Relaxed structures: Sn3SiC2

Hydrostatic pressure was applied to Sn3SiC2. The atoms and the lattice relaxed at each pressure.

Sn3SiC2 (P3m1), unstable to distortion according to a learned potential, relaxed in rVV10 (our DFT code):
{"group": "P3m1", "cell": {"a": 3.312, "c": 12.47}, "sites": [["C", "1b", "1/3", "2/3", 0.4969], ["C", "1b", "1/3", "2/3", 0.6152], ["Si", "1a", 0, 0, 0.6753], ["Sn", "1a", 0, 0, 0.8926], ["Sn", "1c", "2/3", "1/3", 0.1651], ["Sn", "1c", "2/3", "1/3", 0.4049]]}

Sn3SiC2 (P3m1), unstable to distortion according to a learned potential, relaxed in LDA (CP2K):
{"group": "P3m1", "cell": {"a": 3.217, "c": 11.945}, "sites": [["C", "1b", "1/3", "2/3", 0.4937], ["C", "1b", "1/3", "2/3", 0.6169], ["Si", "1a", 0, 0, 0.6772], ["Sn", "1a", 0, 0, 0.897], ["Sn", "1c", "2/3", "1/3", 0.1622], ["Sn", "1c", "2/3", "1/3", 0.4031]]}

Sn3SiC2 (P3m1), at 2 GPa, relaxed in rVV10 (our DFT code):
{"group": "P3m1", "cell": {"a": 3.284, "c": 12.198}, "sites": [["C", "1b", "1/3", "2/3", 0.4969], ["C", "1b", "1/3", "2/3", 0.6177], ["Si", "1a", 0, 0, 0.678], ["Sn", "1a", 0, 0, 0.8985], ["Sn", "1c", "2/3", "1/3", 0.1571], ["Sn", "1c", "2/3", "1/3", 0.4017]]}

Sn3SiC2 (P3m1), at 2 GPa, relaxed in LDA (CP2K):
{"group": "P3m1", "cell": {"a": 3.196, "c": 11.775}, "sites": [["C", "1b", "1/3", "2/3", 0.4935], ["C", "1b", "1/3", "2/3", 0.6184], ["Si", "1a", 0, 0, 0.6789], ["Sn", "1a", 0, 0, 0.9005], ["Sn", "1c", "2/3", "1/3", 0.1575], ["Sn", "1c", "2/3", "1/3", 0.4012]]}

Sn3SiC2 (P3m1), at 4 GPa, relaxed in rVV10 (our DFT code):
{"group": "P3m1", "cell": {"a": 3.26, "c": 12.042}, "sites": [["C", "1b", "1/3", "2/3", 0.4969], ["C", "1b", "1/3", "2/3", 0.6191], ["Si", "1a", 0, 0, 0.6794], ["Sn", "1a", 0, 0, 0.9013], ["Sn", "1c", "2/3", "1/3", 0.1532], ["Sn", "1c", "2/3", "1/3", 0.4]]}

Sn3SiC2 (P3m1), at 4 GPa, relaxed in LDA (CP2K):
{"group": "P3m1", "cell": {"a": 3.176, "c": 11.661}, "sites": [["C", "1b", "1/3", "2/3", 0.4934], ["C", "1b", "1/3", "2/3", 0.6193], ["Si", "1a", 0, 0, 0.6799], ["Sn", "1a", 0, 0, 0.9024], ["Sn", "1c", "2/3", "1/3", 0.155], ["Sn", "1c", "2/3", "1/3", 0.3999]]}

Sn3SiC2 (P3m1), at 8 GPa, relaxed in rVV10 (our DFT code):
{"group": "P3m1", "cell": {"a": 3.216, "c": 11.844}, "sites": [["C", "1b", "1/3", "2/3", 0.4967], ["C", "1b", "1/3", "2/3", 0.6208], ["Si", "1a", 0, 0, 0.6809], ["Sn", "1a", 0, 0, 0.9037], ["Sn", "1c", "2/3", "1/3", 0.15], ["Sn", "1c", "2/3", "1/3", 0.3979]]}

Sn3SiC2 (P3m1), at 8 GPa, relaxed in LDA (CP2K):
{"group": "P3m1", "cell": {"a": 3.14, "c": 11.497}, "sites": [["C", "1b", "1/3", "2/3", 0.4933], ["C", "1b", "1/3", "2/3", 0.6206], ["Si", "1a", 0, 0, 0.6813], ["Sn", "1a", 0, 0, 0.9044], ["Sn", "1c", "2/3", "1/3", 0.1523], ["Sn", "1c", "2/3", "1/3", 0.3981]]}
